Relaxed structures: TaCo2

In TaCo2, one Co atom in 16 was replaced by Fe or Zn. All runs used one cell of 24 atoms, in which the atoms and the lattice relaxed.

Zn substituting for Co in TaCo2 (Fd-3m), 1 in 16, spin-polarized, relaxed in SCAN (VASP) (doubtful):
{"group": "R-3m", "cell": {"a": 9.519, "c": 11.611}, "sites": [["Co", "9e", 0, 0.5, 0], ["Co", "18g", 0, 0.2498, 0.5], ["Co", "18h", 0.0844, 0.1687, 0.1691], ["Ta", "6c", 0, 0, 0.377], ["Ta", "18h", 0.0043, 0.5021, 0.3759], ["Zn", "3a", 0, 0, 0]]}
